TlInP2 (R3m)

The starting structure is that of InP (F-43m), with 1/2 of the In replaced by Tl in one ordered arrangement.

PBE: plane-wave DFT, gave the structure
r2SCAN0: hybrid DFT, at the PBE geometry
SevenNet-l3i5: machine-learned potential, relaxed for itself

Computing times, on virtual CPUs of a shared Intel Xeon (Granite Rapids) server
Method | k-points | One run
PBE | 8×8×8 | 59 s on 1 CPU
r2SCAN+SOC | 8×8×8 | 3.6 min on 1 CPU
r2SCAN0 | 5×5×5 | 5.7 min on 1 CPU
SevenNet-l3i5 | n/a | under 1 s on 1 CPU
One run is the wall time to compute the 4-atom cell from scratch, at fixed geometry with those k-points, plus any analysis of its bands, orbitals and charges, which differs between methods.

Spin-orbit coupling is left out of the properties listed below, though the crystal holds Tl. The formation energy's elemental references include orthorhombic P.

The crystal is trigonal (R3m). Its primitive cell in POSCAR format:
TlInP2
1.0
2.1342 3.6966 0
-2.1342 3.6966 0
0 -2.4644 6.9678
P In Tl
2 1 1
Direct
0.1233 0.1233 0.3698
0.6268 0.6268 0.8804
0.9997 0.9997 0.9992
0.5002 0.5002 0.5007

Tl has 4 P at 2.63 to 2.65 Å; In has 4 P at 2.58 to 2.60 Å.

At 0 K, PBE finds no imaginary vibration at the zone centre.

Property | PBE | r2SCAN0 | SevenNet-l3i5
Band gap (eV) | 0.00 | 0.80 | n/a
Formation energy (eV/atom) | −0.018 | n/a | −0.004
Volume per atom (Å³) | 27.49 | n/a | 27.16
Bulk modulus (GPa) | 52 | n/a | 45
Highest TO phonon at Γ (cm⁻¹) | 298 | n/a | 315

It has no band gap in PBE.